Crystal record: FeRhPtAl (Pmmm)

The starting structure is that of FeRh (Pm-3m), with 1/2 of the Fe replaced by Al and 1/2 of the Rh replaced by Pt in one ordered arrangement.

How was it computed?
PBEsol: plane-wave DFT (VASP), gave the structure
PET-OMat-S: machine-learned potential, relaxed for itself
r2SCAN+rVV10: meta-GGA DFT (VASP), at the PBEsol geometry

Computing times, on virtual CPUs of a shared server
Method | k-points | One run
PBEsol (VASP) | 12×10×10 | 3 min on 2 CPUs
r2SCAN+rVV10 (VASP) | 12×10×10 | 6 min on 4 CPUs
PET-OMat-S | n/a | under 1 s on 1 CPU
One run is the wall time to compute the 4-atom cell from scratch, at fixed geometry with those k-points, plus any analysis of its bands, orbitals and charges, which differs between methods.

The density of states is a broadened average over interpolated bands, and can be 20% or more from the value at the Fermi level itself. The Fermi velocity is from interpolated bands, which at times puts it 10 to 20% too low. Bulk FeRhPtAl was computed with parallel spins. At its relaxed geometry under PBEsol, the lower of two antiparallel starts ends within 15 meV per magnetic atom, so the true order is left open. The k-mesh alone can make changes of about 3% in the density of states, so its trend here is hardly resolved.

Where are the atoms?
The crystal is orthorhombic (Pmmm). Its primitive cell in fractional coordinates:
a, b, c = 3.385, 3.995, 3.995 Å; α, β, γ = 90°, 90°, 90°
Al 0 0 0
Fe 0 0.5 0.5
Rh 0.5 0 0.5
Pt 0.5 0.5 0

What does the calculation predict?
Property | PBEsol | PET-OMat-S | r2SCAN+rVV10
Formation energy (eV/atom) | −0.539 | −0.564 | n/a
Spin moment per atom (μB) | 0.94 | n/a | 0.98
Volume per atom (Å³) | 13.51 | 14.01 | n/a
Bulk modulus (GPa) | n/a | 183 | n/a
Density of states at E_F (states/eV per atom) | 0.82 | n/a | 0.61
Mean Fermi velocity (10⁵ m/s) | 2.8 | n/a | 3.3

It has no band gap in PBEsol, and the states at the Fermi level are mainly Fe d and Rh d. All-electron LDA in the program FLEUR disagrees on the density of states at E_F, giving 1.03 states/eV per atom.

What is known of its stability?
At 0 K, PET-OMat-S finds it unstable, with imaginary vibration in a supercell of 64 atoms (down to 36i cm⁻¹).